Computed properties of Hf4CuAu3Ge8 (I-42m)

Hf4CuAu3Ge8 was built from HfCuGe2 (P4/nmm) by replacing 75% of the Cu by Ag in an ordered pattern, then replacing Ag by Au.

How was it computed?
Structure relaxed by r2SCAN in the program VASP. Relaxed separately: PBEsol (GPAW) and the machine-learned potential PET-OMat-S.

Computing times, on virtual CPUs of a shared Intel Xeon server
Method | k-points | One run
r2SCAN (VASP) | 6×6×6 | not given
r2SCAN (GPAW) | 6×6×6 | 20 min on 8 CPUs
PBEsol (GPAW) | 6×6×6 | 5.5 min on 8 CPUs
PET-OMat-S | n/a | under 1 s on 1 CPU
One run is the wall time to compute the 16-atom cell from scratch, at fixed geometry with those k-points, plus any analysis of its bands, orbitals and charges, which differs between methods.

The density of states is a broadened average over interpolated bands, and can be 20% or more from the value at the Fermi level itself.

Where are the atoms?
The crystal is tetragonal, I-42m (No. 121), with a = 5.449 Å, c = 18.701 Å. Its sites are Au 4c (0, 1/2, 0), 2a (0, 0, 0); Cu 2b (0, 0, 1/2); Ge 4d (0, 1/2, 1/4), 4e (0, 0, 0.2501), 8i (0.242, 0.242, 0.3995); Hf 8i (0.247, 0.247, 0.1358).

What does the calculation predict?
Method | Formation energy (eV/atom) | Volume per atom (Å³) | Bulk modulus (GPa) | Density of states within 0.4 eV of E_F (states/eV per atom)
r2SCAN | −0.346 | 17.35 | n/a | 0.37
PBEsol | −0.429 | 17.14 | n/a | 0.39
PET-OMat-S | −0.352 | 17.75 | 110 | n/a

It has no band gap in r2SCAN, and the states at the Fermi level are mainly Hf d and Ge p.

What is known of its stability?
At 0 K, PET-OMat-S finds no imaginary vibration in a supercell of 64 atoms.